Relaxed structures: Hf3Co4Ge2Si2

In Hf3Co4Ge2Si2, one Hf atom in 9 (6-fold site) was replaced by Sc, V or Y. All runs used one cell of 33 atoms, in which the atoms and the lattice relaxed.

Hf3Co4Ge2Si2 (C2/m), relaxed in r2SCAN:
{"group": "C2/m", "cell": {"a": 7.483, "b": 12.716, "c": 3.742, "beta": 119.99}, "sites": [["Co", "8j", 0.1997, 0.1796, 0.6996], ["Ge", "4i", 0.2003, 0.5, 0.2003], ["Hf", "2a", 0, 0, 0], ["Hf", "4h", 0, 0.3691, 0.5], ["Si", "4g", 0, 0.2151, 0]]}

Hf3Co4Ge2Si2 (C2/m), relaxed in PBEsol:
{"group": "C2/m", "cell": {"a": 7.452, "b": 12.663, "c": 3.727, "beta": 120.0}, "sites": [["Co", "8j", 0.1994, 0.1792, 0.6993], ["Ge", "4i", 0.2002, 0.5, 0.2001], ["Hf", "2a", 0, 0, 0], ["Hf", "4h", 0, 0.37, 0.5], ["Si", "4g", 0, 0.2153, 0]]}

Hf3Co4Ge2Si2 (C2/m), relaxed in HSE06:
{"group": "C2/m", "cell": {"a": 7.469, "b": 12.721, "c": 3.732, "beta": 119.96}, "sites": [["Co", "8j", 0.2009, 0.1804, 0.7007], ["Ge", "4i", 0.1998, 0.5, 0.2], ["Hf", "2a", 0, 0, 0], ["Hf", "4h", 0, 0.3671, 0.5], ["Si", "4g", 0, 0.2139, 0]]}

Sc substituting for Hf (6-fold site) in Hf3Co4Ge2Si2 (C2/m), 1 in 9, relaxed in r2SCAN:
{"group": "C2/m", "cell": {"a": 7.487, "b": 12.728, "c": 9.905, "beta": 100.87}, "sites": [["Co", "8j", 0.034, 0.1798, 0.2336], ["Co", "8j", 0.1332, 0.3206, 0.4337], ["Co", "8j", 0.1999, 0.3204, 0.8997], ["Ge", "4i", 0.0328, 0, 0.7336], ["Ge", "4i", 0.1334, 0.5, 0.9339], ["Ge", "4i", 0.2012, 0.5, 0.3999], ["Hf", "4h", 0, 0.1309, 0.5], ["Hf", "4i", 0.1645, 0.5, 0.6656], ["Hf", "8j", 0.1674, 0.3692, 0.1665], ["Sc", "2a", 0, 0, 0], ["Si", "4g", 0, 0.2155, 0], ["Si", "8j", 0.1666, 0.2848, 0.6666]]}

Sc substituting for Hf (6-fold site) in Hf3Co4Ge2Si2 (C2/m), 1 in 9, relaxed in PBEsol:
{"group": "C2/m", "cell": {"a": 7.456, "b": 12.673, "c": 9.863, "beta": 100.87}, "sites": [["Co", "8j", 0.0342, 0.1794, 0.2336], ["Co", "8j", 0.133, 0.321, 0.4337], ["Co", "8j", 0.2, 0.3207, 0.8996], ["Ge", "4i", 0.0327, 0, 0.734], ["Ge", "4i", 0.1338, 0.5, 0.9339], ["Ge", "4i", 0.2014, 0.5, 0.3997], ["Hf", "4h", 0, 0.1301, 0.5], ["Hf", "4i", 0.1645, 0.5, 0.6655], ["Hf", "8j", 0.1673, 0.37, 0.1664], ["Sc", "2a", 0, 0, 0], ["Si", "4g", 0, 0.2153, 0], ["Si", "8j", 0.1666, 0.2847, 0.6665]]}

Sc substituting for Hf (6-fold site) in Hf3Co4Ge2Si2 (C2/m), 1 in 9, relaxed in HSE06:
{"group": "C2/m", "cell": {"a": 7.473, "b": 12.736, "c": 9.881, "beta": 100.93}, "sites": [["Co", "8j", 0.0329, 0.1807, 0.2342], ["Co", "8j", 0.1342, 0.3198, 0.4333], ["Co", "8j", 0.1988, 0.3195, 0.9003], ["Ge", "4i", 0.0332, 0, 0.7337], ["Ge", "4i", 0.1334, 0.5, 0.9342], ["Ge", "4i", 0.2015, 0.5, 0.3994], ["Hf", "4h", 0, 0.1329, 0.5], ["Hf", "4i", 0.1644, 0.5, 0.6652], ["Hf", "8j", 0.1675, 0.367, 0.1662], ["Sc", "2a", 0, 0, 0], ["Si", "4g", 0, 0.2139, 0], ["Si", "8j", 0.1666, 0.286, 0.6667]]}

V substituting for Hf (6-fold site) in Hf3Co4Ge2Si2 (C2/m), 1 in 9, relaxed in r2SCAN:
{"group": "C2/m", "cell": {"a": 7.446, "b": 12.657, "c": 9.865, "beta": 100.59}, "sites": [["Co", "8j", 0.0352, 0.1791, 0.2342], ["Co", "8j", 0.1324, 0.3208, 0.4331], ["Co", "8j", 0.1985, 0.3196, 0.8987], ["Ge", "4i", 0.0341, 0, 0.7437], ["Ge", "4i", 0.145, 0.5, 0.9356], ["Ge", "4i", 0.2006, 0.5, 0.3977], ["Hf", "4h", 0, 0.1292, 0.5], ["Hf", "4i", 0.1694, 0.5, 0.6679], ["Hf", "8j", 0.1636, 0.3688, 0.1637], ["Si", "4g", 0, 0.2083, 0], ["Si", "8j", 0.1664, 0.2838, 0.666], ["V", "2a", 0, 0, 0]]}

V substituting for Hf (6-fold site) in Hf3Co4Ge2Si2 (C2/m), 1 in 9, relaxed in PBEsol:
{"group": "C2/m", "cell": {"a": 7.413, "b": 12.611, "c": 9.826, "beta": 100.51}, "sites": [["Co", "8j", 0.0352, 0.1789, 0.2342], ["Co", "8j", 0.1323, 0.3212, 0.4332], ["Co", "8j", 0.1984, 0.3198, 0.8988], ["Ge", "4i", 0.034, 0, 0.7439], ["Ge", "4i", 0.1452, 0.5, 0.9353], ["Ge", "4i", 0.2005, 0.5, 0.3973], ["Hf", "4h", 0, 0.1283, 0.5], ["Hf", "4i", 0.1693, 0.5, 0.6673], ["Hf", "8j", 0.1637, 0.3695, 0.1635], ["Si", "4g", 0, 0.2081, 0], ["Si", "8j", 0.1664, 0.2837, 0.666], ["V", "2a", 0, 0, 0]]}

V substituting for Hf (6-fold site) in Hf3Co4Ge2Si2 (C2/m), 1 in 9, relaxed in HSE06:
{"group": "C2/m", "cell": {"a": 7.436, "b": 12.646, "c": 9.839, "beta": 100.74}, "sites": [["Co", "8j", 0.0343, 0.1792, 0.2344], ["Co", "8j", 0.1331, 0.3196, 0.4325], ["Co", "8j", 0.1981, 0.319, 0.899], ["Ge", "4i", 0.0357, 0, 0.7442], ["Ge", "4i", 0.1448, 0.5, 0.9368], ["Ge", "4i", 0.2006, 0.5, 0.3976], ["Hf", "4h", 0, 0.1311, 0.5], ["Hf", "4i", 0.1703, 0.5, 0.6687], ["Hf", "8j", 0.1626, 0.3669, 0.1642], ["Si", "4g", 0, 0.2068, 0], ["Si", "8j", 0.1664, 0.2851, 0.6659], ["V", "2a", 0, 0, 0]]}

Y substituting for Hf (6-fold site) in Hf3Co4Ge2Si2 (C2/m), 1 in 9, relaxed in r2SCAN:
{"group": "C2/m", "cell": {"a": 7.521, "b": 12.771, "c": 9.943, "beta": 101.0}, "sites": [["Co", "8j", 0.0342, 0.1805, 0.2342], ["Co", "8j", 0.1336, 0.3207, 0.4341], ["Co", "8j", 0.2, 0.3205, 0.8995], ["Ge", "4i", 0.0324, 0, 0.7274], ["Ge", "4i", 0.1262, 0.5, 0.9322], ["Ge", "4i", 0.2011, 0.5, 0.4012], ["Hf", "4h", 0, 0.1321, 0.5], ["Hf", "4i", 0.1635, 0.5, 0.6654], ["Hf", "8j", 0.1696, 0.3692, 0.1683], ["Si", "4g", 0, 0.2195, 0], ["Si", "8j", 0.1663, 0.2852, 0.6666], ["Y", "2a", 0, 0, 0]]}

Y substituting for Hf (6-fold site) in Hf3Co4Ge2Si2 (C2/m), 1 in 9, relaxed in PBEsol:
{"group": "C2/m", "cell": {"a": 7.49, "b": 12.711, "c": 9.899, "beta": 101.02}, "sites": [["Co", "8j", 0.0344, 0.18, 0.2341], ["Co", "8j", 0.1333, 0.3211, 0.4341], ["Co", "8j", 0.2002, 0.3209, 0.8994], ["Ge", "4i", 0.032, 0, 0.7277], ["Ge", "4i", 0.1267, 0.5, 0.9321], ["Ge", "4i", 0.2014, 0.5, 0.4011], ["Hf", "4h", 0, 0.1312, 0.5], ["Hf", "4i", 0.1632, 0.5, 0.6654], ["Hf", "8j", 0.1695, 0.3701, 0.1681], ["Si", "4g", 0, 0.2193, 0], ["Si", "8j", 0.1664, 0.2851, 0.6665], ["Y", "2a", 0, 0, 0]]}

Y substituting for Hf (6-fold site) in Hf3Co4Ge2Si2 (C2/m), 1 in 9, relaxed in HSE06:
{"group": "C2/m", "cell": {"a": 7.504, "b": 12.784, "c": 9.915, "beta": 101.04}, "sites": [["Co", "8j", 0.0331, 0.1814, 0.2348], ["Co", "8j", 0.1346, 0.3199, 0.4338], ["Co", "8j", 0.1987, 0.3195, 0.9002], ["Ge", "4i", 0.0328, 0, 0.7277], ["Ge", "4i", 0.1266, 0.5, 0.9325], ["Ge", "4i", 0.2014, 0.5, 0.4007], ["Hf", "4h", 0, 0.134, 0.5], ["Hf", "4i", 0.1635, 0.5, 0.665], ["Hf", "8j", 0.1697, 0.3669, 0.1677], ["Si", "4g", 0, 0.2178, 0], ["Si", "8j", 0.1662, 0.2863, 0.6667], ["Y", "2a", 0, 0, 0]]}
